Tetragonal PtPd3CuAl3 from first principles

This crystal was built from PtNi3CuAl3 (P4mm; itself made from PtNi3Al4 by substitution) by replacing Ni by Pd.

Method
VASP relaxed the cell in PBE, with PBE PAW potentials (Al, Cu, Pd, Pt), a 500 eV cutoff, Gaussian smearing of 0.1 eV. A copy was also relaxed with the machine-learned potential PET-OMat-S.

Computing times, on virtual CPUs of a shared server
Method | k-points | One run
PBE (VASP) | 13×13×3 | 4.1 min on 1 CPU
r2SCAN (VASP) | 13×13×3 | 8.2 min on 2 CPUs
PET-OMat-S | n/a | under 1 s on 1 CPU
One run is the wall time to compute the 8-atom cell from scratch, at fixed geometry with those k-points, plus any analysis of its bands, orbitals and charges, which differs between methods.

The density of states is a broadened average over interpolated bands, and can be 20% or more from the value at the Fermi level itself.

Structure
data_PtPd3CuAl3
_symmetry_space_group_name_H-M 'P4mm'
_symmetry_Int_Tables_number 99
_cell_length_a 3.134
_cell_length_b 3.134
_cell_length_c 11.68
_cell_angle_alpha 90
_cell_angle_beta 90
_cell_angle_gamma 90
loop_
_atom_site_label
_atom_site_fract_x
_atom_site_fract_y
_atom_site_fract_z
Al1 0 0 0.1159
Al2 0 0 0.3751
Al3 0 0 0.6334
Pd1 0.5 0.5 0.2507
Pd2 0.5 0.5 0.5006
Pd3 0.5 0.5 0.7483
Cu1 0 0 0.874
Pt1 0.5 0.5 0.0019

Properties
Property | PBE | PET-OMat-S
Formation energy (eV/atom) | −0.746 | −0.753
Volume per atom (Å³) | 14.34 | 14.34
Density of states at E_F (states/eV per atom) | 0.40 | n/a

It has no band gap in PBE.

Stability
At 0 K, PET-OMat-S finds almost no stiffness against one strain.